Relaxed structures: Zn2ScAl3O8

In Zn2ScAl3O8, every Zn atom was replaced by Mg, Cu or Cd. Each began in the structure of Zn2ScAl3O8, and the atoms and the lattice relaxed within its symmetry.

Mg2ScAl3O8 (R-3m), relaxed in PBEsol (VASP):
{"group": "R-3m", "cell": {"a": 5.794, "c": 14.597}, "sites": [["Al", "9e", 0, 0.5, 0], ["Mg", "6c", 0, 0, 0.1229], ["O", "6c", 0, 0, 0.262], ["O", "18h", 0.0267, 0.5134, 0.2614], ["Sc", "3b", 0, 0, 0.5]]}

Cd2ScAl3O8 (R-3m), held on the lattice of Zn2ScAl3O8, relaxed in PBEsol (VASP):
{"group": "R-3m", "cell": {"a": 5.774, "c": 14.617}, "sites": [["Al", "9e", 0, 0.5, 0], ["Cd", "6c", 0, 0, 0.129], ["O", "6c", 0, 0, 0.2694], ["O", "18h", 0.0402, 0.5201, 0.2641], ["Sc", "3b", 0, 0, 0.5]]}
